Relaxed structures: Ge8S3Se4Te

In Ge8S3Se4Te, one Ge atom in 16 (site 5 of 8) was replaced by Al or Sn. All runs used one cell of 32 atoms, in which the atoms and the lattice relaxed.

Ge8S3Se4Te (Pm), relaxed in r2SCAN+rVV10:
{"group": "Pm", "cell": {"a": 9.025, "b": 3.775, "c": 10.985, "beta": 90.12}, "sites": [["Ge", "1a", 0.2838, 0, 0.6235], ["Ge", "1a", 0.4364, 0, 0.1272], ["Ge", "1a", 0.8189, 0, 0.631], ["Ge", "1a", 0.9456, 0, 0.1249], ["Ge", "1b", 0.0506, 0.5, 0.8747], ["Ge", "1b", 0.2015, 0.5, 0.3697], ["Ge", "1b", 0.5638, 0.5, 0.882], ["Ge", "1b", 0.6811, 0.5, 0.3699], ["S", "1a", 0.509, 0, 0.3395], ["S", "1b", 0.2639, 0.5, 0.1558], ["S", "1b", 0.99, 0.5, 0.6587], ["Se", "1a", 0.0112, 0, 0.3512], ["Se", "1a", 0.2394, 0, 0.8522], ["Se", "1a", 0.7517, 0, 0.8576], ["Se", "1b", 0.7563, 0.5, 0.1453], ["Te", "1b", 0.4969, 0.5, 0.6369]]}

Ge8S3Se4Te (Pm), relaxed in rVV10:
{"group": "Pm", "cell": {"a": 8.923, "b": 3.919, "c": 11.264, "beta": 90.06}, "sites": [["Ge", "1a", 0.0569, 0, 0.8738], ["Ge", "1a", 0.1961, 0, 0.3696], ["Ge", "1a", 0.5655, 0, 0.8794], ["Ge", "1a", 0.6781, 0, 0.3654], ["Ge", "1b", 0.2867, 0.5, 0.6244], ["Ge", "1b", 0.4303, 0.5, 0.1301], ["Ge", "1b", 0.8257, 0.5, 0.6325], ["Ge", "1b", 0.9436, 0.5, 0.1274], ["S", "1a", 0.0021, 0, 0.6578], ["S", "1a", 0.2516, 0, 0.1551], ["S", "1b", 0.4992, 0.5, 0.3419], ["Se", "1a", 0.7471, 0, 0.1395], ["Se", "1b", 0.2524, 0.5, 0.8545], ["Se", "1b", 0.7599, 0.5, 0.8595], ["Se", "1b", 0.9983, 0.5, 0.3563], ["Te", "1a", 0.5067, 0, 0.6329]]}

Al substituting for Ge (site 5 of 8) in Ge8S3Se4Te (Pm), 1 in 16, relaxed in r2SCAN+rVV10:
32
Lattice="0 -7.4922 0 9.2051 0 -0.0456 -0.0582 3.7461 10.7017" pbc="T T T"
Al 5.323 -5.619 1.2
Ge 0.479 -5.619 1.295
Ge 0.474 -1.873 1.254
Ge 5.156 -1.873 1.271
S 6.716 -3.744 1.525
S 6.716 -0.002 1.525
Se 2.171 -3.734 1.571
Se 2.171 -0.012 1.571
S 4.471 -5.619 3.428
S 4.519 -1.873 3.613
Se 9.03 -5.619 3.706
Se 9.014 -1.873 3.692
Ge 7.303 -3.753 3.904
Ge 7.303 0.007 3.904
Ge 2.977 -3.76 3.998
Ge 2.977 0.014 3.998
Ge 6.506 -1.873 6.587
Ge 6.492 1.873 6.61
Ge 1.617 -1.873 6.65
Ge 1.675 1.873 6.75
Te 4.601 -3.736 6.941
Te 4.601 -0.01 6.941
S 0.091 -3.752 6.999
S 0.091 0.006 6.999
Se 7.051 -1.873 9.064
Se 7.033 1.873 9.071
Se 2.195 -1.873 9.179
Ge 8.748 -3.76 9.319
Ge 8.748 0.014 9.319
Se 2.263 1.873 9.253
Ge 3.917 -3.63 9.681
Ge 3.917 -0.116 9.681

Al substituting for Ge (site 5 of 8) in Ge8S3Se4Te (Pm), 1 in 16, relaxed in rVV10:
32
Lattice="0 -7.7983 0 9.0121 0 -0.0229 -0.0283 3.8992 11.1565" pbc="T T T"
Ge 0.524 -1.95 1.332
Ge 0.524 -5.849 1.373
Ge 5.039 -1.95 1.411
Al 5.294 -5.849 1.561
Se 2.27 -3.895 1.563
Se 2.27 -0.005 1.563
S 6.654 -3.922 1.657
S 6.654 0.023 1.657
S 4.446 -5.849 3.745
S 4.495 -1.95 3.806
Se 9.001 -5.849 3.919
Se 8.988 -1.95 3.9
Ge 2.888 -3.884 4.109
Ge 7.241 -3.898 4.104
Ge 2.888 -0.015 4.109
Ge 7.241 -0.001 4.104
Ge 6.404 -1.95 6.919
Ge 6.384 1.95 6.934
Ge 1.54 -1.95 7.01
Te 4.438 -3.89 7.097
Te 4.438 -0.009 7.097
Ge 1.576 1.95 7.064
S 8.991 -3.905 7.296
S 8.991 0.006 7.296
Se 6.752 -1.95 9.505
Se 6.734 1.95 9.512
Se 2.135 -1.95 9.575
Se 2.183 1.95 9.617
Ge 8.489 -3.909 9.727
Ge 8.489 0.01 9.727
Ge 3.902 -3.838 9.903
Ge 3.902 -0.061 9.903

Sn substituting for Ge (site 5 of 8) in Ge8S3Se4Te (Pm), 1 in 16, relaxed in r2SCAN+rVV10:
32
Lattice="0 -7.5876 0 9.0383 0 0.0145 0.019 3.7938 11.0189" pbc="T T T"
Sn 5.04 -5.691 1.23
Ge 0.486 -5.691 1.401
Ge 0.47 -1.897 1.417
Ge 5.146 -1.897 1.428
Se 2.183 -3.791 1.629
Se 2.183 -0.003 1.629
S 6.733 -3.716 1.727
S 6.733 -0.078 1.727
S 4.407 -5.691 3.789
S 4.441 -1.897 3.752
Se 8.934 -5.691 3.895
Se 8.963 -1.897 3.927
Ge 2.881 -3.792 4.097
Ge 7.229 -3.783 4.084
Ge 2.881 -0.002 4.097
Ge 7.229 -0.01 4.084
Ge 6.476 -1.897 6.877
Ge 6.482 1.897 6.882
Te 4.561 -3.793 7.025
Ge 1.644 -1.897 6.954
Te 4.561 -0.001 7.025
Ge 1.642 1.897 6.954
S 0.104 -3.795 7.261
S 0.104 0.001 7.261
Se 6.911 -1.897 9.392
Se 2.249 1.897 9.448
Se 6.893 1.897 9.394
Se 2.255 -1.897 9.451
Ge 8.605 -3.803 9.645
Ge 8.605 0.009 9.645
Ge 3.942 -3.799 9.705
Ge 3.942 0.005 9.705

Sn substituting for Ge (site 5 of 8) in Ge8S3Se4Te (Pm), 1 in 16, relaxed in rVV10:
32
Lattice="0 -7.8699 0 8.9474 0 -0.0048 -0.0053 3.935 11.3017" pbc="T T T"
Sn 5.031 -5.902 1.298
Ge 0.491 -5.902 1.466
Ge 0.465 -1.967 1.488
Ge 5.132 -1.967 1.483
Se 2.229 -3.93 1.603
Se 2.229 -0.005 1.603
S 6.76 -3.854 1.753
S 6.76 -0.081 1.753
S 4.443 -5.902 3.907
S 4.474 -1.967 3.864
Se 8.944 -5.902 4.033
Ge 2.871 -3.934 4.143
Se 0.021 -1.967 4.074
Ge 2.871 -0.001 4.143
Ge 7.189 -3.927 4.174
Ge 7.189 -0.008 4.174
Ge 6.37 -1.967 7.035
Ge 1.555 -1.967 7.149
Ge 1.556 1.967 7.144
Ge 6.377 1.967 7.056
Te 4.416 -3.934 7.156
Te 4.416 -0.001 7.156
S 8.933 -3.939 7.426
S 8.933 0.004 7.426
Se 6.722 -1.967 9.626
Se 6.697 1.967 9.645
Se 2.146 -1.967 9.711
Se 2.146 1.967 9.708
Ge 3.875 -3.94 9.917
Ge 8.452 -3.943 9.854
Ge 3.875 0.005 9.917
Ge 8.452 0.008 9.854
